Relaxed structures: Rb2S

Biaxial strain was applied to Rb2S in the (110) plane. Positive strain is tensile. The atoms and the rest of the lattice relaxed, so that the only stress is the imposed one.

Rb2S (Fm-3m), relaxed in PBEsol (GPAW):
{"group": "Fm-3m", "cell": {"a": 7.666}, "sites": [["Rb", "8c", 0.25, 0.25, 0.25], ["S", "4a", 0, 0, 0]]}

Rb2S (Fm-3m), -1.2% biaxial strain in the (110) plane, relaxed in PBEsol (GPAW):
{"group": "Immm", "cell": {"a": 5.355, "b": 5.48, "c": 7.574}, "sites": [["Rb", "4j", 0, 0.5, 0.2478], ["S", "2a", 0, 0, 0]]}

Rb2S (Fm-3m), +1.2% biaxial strain in the (110) plane, relaxed in PBEsol (GPAW):
{"group": "Immm", "cell": {"a": 5.362, "b": 5.485, "c": 7.758}, "sites": [["Rb", "4j", 0, 0.5, 0.248], ["S", "2a", 0, 0, 0]]}

Rb2S (Fm-3m), +2.4% biaxial strain in the (110) plane, relaxed in PBEsol (GPAW):
{"group": "Immm", "cell": {"a": 5.306, "b": 5.55, "c": 7.85}, "sites": [["Rb", "4j", 0, 0.5, 0.2464], ["S", "2a", 0, 0, 0]]}

Rb2S (Fm-3m), +2.4% biaxial strain in the (110) plane, other dimensions held, relaxed in PBEsol (GPAW):
{"group": "Immm", "cell": {"a": 5.42, "b": 5.55, "c": 7.85}, "sites": [["Rb", "4j", 0, 0.5, 0.2484], ["S", "2a", 0, 0, 0]]}
